ScIn5Y2N8 (Pm)

ScIn5Y2N8 was built from Sc3AlN4 (P21/m; itself made from ScN by substitution) by replacing Al by Y, then replacing 83.3% of the Sc by In in an ordered pattern.

How was it computed?
We optimised the atoms and lattice with plane-wave r2SCAN in VASP, keeping the symmetry. We then ran mBJ (VASP) on the result. For comparison we relaxed it with PBEsol (VASP).

Computing times, on virtual CPUs of a shared server
Method | k-points | One run
r2SCAN (VASP) | 5×8×3 | 3.3 min on 8 CPUs
PBEsol (VASP) | 5×8×3 | 4.4 min on 4 CPUs
mBJ (VASP) | 5×8×3 | 14 min on 2 CPUs
One run is the wall time to compute the 16-atom cell from scratch, at fixed geometry with those k-points, plus any analysis of its bands, orbitals and charges, which differs between methods.

Where are the atoms?
Monoclinic, Pm (No. 6), with a = 5.730 Å, b = 3.347 Å, c = 11.016 Å, β = 99.6°
N 1b (0.248, 1/2, 0.5008), 1a (0.987, 0, 0.2452), 1b (0.751, 1/2, 0.9980), 1a (0.498, 0, 0.7591), 1a (0.752, 0, 0.4997), 1b (0.496, 1/2, 0.2438), 1a (0.253, 0, 0.9966), 1b (0.016, 1/2, 0.7555)
Y 1b (0.633, 1/2, 0.6310), 1a (0.367, 0, 0.3687)
In 1b (0.119, 1/2, 0.1188), 1a (0.877, 0, 0.8773), 1a (0.132, 0, 0.6269), 1b (0.872, 1/2, 0.3759), 1a (0.624, 0, 0.1242)
Sc 1b (0.373, 1/2, 0.8787)

What does the calculation predict?
Band gap (eV): r2SCAN gives 1.26, mBJ gives 1.83, PBEsol gives 0.86
Formation energy (eV/atom): r2SCAN gives −0.741, PBEsol gives −0.633
Volume per atom (Å³): r2SCAN gives 13.02, PBEsol gives 12.84
Harmonic-mean electron mass (m_e): r2SCAN gives 0.147, mBJ gives 0.195, PBEsol gives 0.127

In r2SCAN the gap is nearly direct; the valence edge is mainly N p; the conduction edge is mainly In s and N s.

What is known of its stability?
At 0 K, the machine-learned potential PET-OMat-S finds no imaginary vibration in a supercell of 32 atoms. Its r2SCAN energy of mixing from Sc3YN4 and In3YN4 in the P21/m structure is +13 meV/atom.